Computed properties of InMnSn (P4/nmm)

This crystal was modelled from MgMnSn (P4/nmm) by replacing Mg by In.

Method
Structure relaxed by r2SCAN in our DFT code. Relaxed separately: the hybrid HSE06 (our DFT code) and PBEsol (our DFT code).

Computing times, on virtual CPUs of a shared AMD EPYC server
Method | k-points | One run
r2SCAN (our DFT code) | 9×9×5 | 93 s on 1 CPU
PBEsol (our DFT code) | 9×9×5 | 58 s on 1 CPU
r2SCAN (our DFT code, second run) | 9×9×5 | 51 s on 1 CPU
TM (VASP) | 9×9×5 | not given
HSE06 (our DFT code) | 7×7×4 | 2.3 min on 6 CPUs
PBEsol+DMFT (w2dynamics) | 8×8×6 | not given
One run is the wall time to compute the 6-atom cell from scratch, at fixed geometry with those k-points, plus any analysis of its bands, orbitals and charges, which differs between methods. DMFT's k-points and times are for primitive cells, which can have fewer atoms, and one run covers its bands and all the iterations of its loop.

r2SCAN tends to overstate a metal's moments. The formation energy's elemental references include antiferromagnetic fcc Mn. HSE06 tends to make a metal's bands too wide and its moments too large, so a GGA is often nearer to measurement. Bulk InMnSn was computed with parallel spins. At its relaxed geometry under PBEsol, the lower of two antiparallel starts ends within 15 meV per magnetic atom, so the true order is left open. That test may not hold for r2SCAN, which finds much larger moments.

Structure
The crystal is tetragonal (P4/nmm). Its primitive cell in JSON:
{"lattice_angstrom": [[4.5191, 0.0, 0.0], [0.0, 4.5191, 0.0], [0.0, 0.0, 6.5159]], "species": ["In", "In", "Mn", "Mn", "Sn", "Sn"], "fractional": [[0.5, 0.0, 0.2872], [0.0, 0.5, 0.7128], [0.0, 0.0, 0.0], [0.5, 0.5, 0.0], [0.5, 0.0, 0.7312], [0.0, 0.5, 0.2688]]}

Properties
Formation energy (eV/atom): r2SCAN gives −0.055, HSE06 gives −0.038, PBEsol gives 0.082
Spin moment per atom (μB): r2SCAN gives 1.23, HSE06 gives 1.39, PBEsol gives 0.96
Volume per atom (Å³): r2SCAN gives 22.18, HSE06 gives 23.48, PBEsol gives 20.10
Bulk modulus (GPa): HSE06 gives 48, PBEsol gives 63

It has no band gap in r2SCAN. It has none in HSE06 either. Dynamical mean-field theory (PBEsol+DMFT in w2dynamics; U = 6 eV and J = 0.76 eV on Mn d) describes the paramagnet at 600 K. Such results depend on U and J. The paramagnet is a bad metal, in which d electrons of Mn scatter too strongly to form quasiparticles, so it has no mass enhancement. It has unscreened d moments of up to 3.4 μB.

Stability
At 0 K, r2SCAN finds no imaginary vibration at the zone centre.